Trigonal Au4Ge4Bi3Sb from first principles

Au4Ge4Bi3Sb was modelled from AuSnBi (P3m1) by replacing Sn by Ge, then replacing 25% of the Bi by Sb in an ordered pattern.

r2SCAN: meta-GGA DFT (our DFT code), gave the structure
HSE06: hybrid DFT (our DFT code), relaxed for itself
PBEsol: plane-wave DFT (our DFT code), relaxed for itself

Computing times, on virtual CPUs of a shared AMD EPYC server
Method | k-points | One run
r2SCAN (our DFT code) | 6×5×5 | 2.7 min on 1 CPU
PBEsol (our DFT code) | 6×5×5 | 90 s on 1 CPU
TPSS (VASP) | 6×5×5 | not given
HSE06 (our DFT code) | 6×5×5 | 2.4 min on 8 CPUs
One run is the wall time to compute the 12-atom cell from scratch, at fixed geometry with those k-points, plus any analysis of its bands, orbitals and charges, which differs between methods.

A machine-learned potential finds that this structure, once disturbed, distorts and gains at least 27 meV per atom. HSE06 tends to make a metal's bands too wide and its moments too large, so a GGA is often nearer to measurement. The density of states is a broadened average over interpolated bands, and can be 20% or more from the value at the Fermi level itself.

Property | r2SCAN | HSE06 | PBEsol
Formation energy (eV/atom) | 0.124 | 0.141 | 0.033
Volume per atom (Å³) | 23.13 | 23.09 | 22.66
Bulk modulus (GPa) | n/a | n/a | 67
Density of states within 0.4 eV of E_F (states/eV per atom) | 0.45 | 0.40 | 0.46
Shear modulus (GPa) | n/a | n/a | 14
Debye temperature from elasticity (K) | n/a | n/a | 136

It has no band gap in r2SCAN. It has none in HSE06 either. The machine-learned potential PET-OMat-S has no result, as it relaxes the crystal to another structure.

At 0 K, r2SCAN finds no imaginary vibration at the zone centre. In r2SCAN it is unstable against its elements.

data_Au4Ge4Bi3Sb
_symmetry_space_group_name_H-M 'P3m1'
_symmetry_Int_Tables_number 156
_cell_length_a 8.038
_cell_length_b 8.038
_cell_length_c 4.961
_cell_angle_alpha 90
_cell_angle_beta 90
_cell_angle_gamma 120
loop_
_atom_site_label
_atom_site_fract_x
_atom_site_fract_y
_atom_site_fract_z
Ge1 0.3271 0.1635 0.2696
Ge2 0.3333 0.6667 0.2442
Au1 0.1641 0.3282 0.0179
Au2 0.6667 0.3333 0.0329
Sb1 0 0 0.6849
Bi1 0.5011 0.0022 0.6754